Relaxed structures: MnFe2Al

Biaxial strain was applied to MnFe2Al in the (100) plane. Positive strain is tensile. The atoms and the rest of the lattice relaxed, so that the only stress is the imposed one.

MnFe2Al (I4/mmm), -1% biaxial strain in the (100) plane, spin-polarized, relaxed in PBEsol (VASP):
{"group": "Immm", "cell": {"a": 3.92, "b": 3.98, "c": 5.534}, "sites": [["Al", "2a", 0, 0, 0], ["Fe", "4j", 0, 0.5, 0.2496], ["Mn", "2c", 0, 0, 0.5]]}

MnFe2Al (I4/mmm), +1% biaxial strain in the (100) plane, spin-polarized, relaxed in PBEsol (VASP):
{"group": "Immm", "cell": {"a": 3.939, "b": 3.999, "c": 5.645}, "sites": [["Al", "2a", 0, 0, 0], ["Fe", "4j", 0, 0.5, 0.2496], ["Mn", "2c", 0, 0, 0.5]]}

MnFe2Al (I4/mmm), +2% biaxial strain in the (100) plane, spin-polarized, relaxed in PBEsol (VASP):
{"group": "Immm", "cell": {"a": 3.919, "b": 4.038, "c": 5.701}, "sites": [["Al", "2a", 0, 0, 0], ["Fe", "4j", 0, 0.5, 0.2491], ["Mn", "2c", 0, 0, 0.5]]}

MnFe2Al (I4/mmm), +2% biaxial strain in the (100) plane, other dimensions held, spin-polarized, relaxed in PBEsol (VASP):
{"group": "Immm", "cell": {"a": 3.959, "b": 4.038, "c": 5.701}, "sites": [["Al", "2a", 0, 0, 0], ["Fe", "4j", 0, 0.5, 0.2494], ["Mn", "2c", 0, 0, 0.5]]}
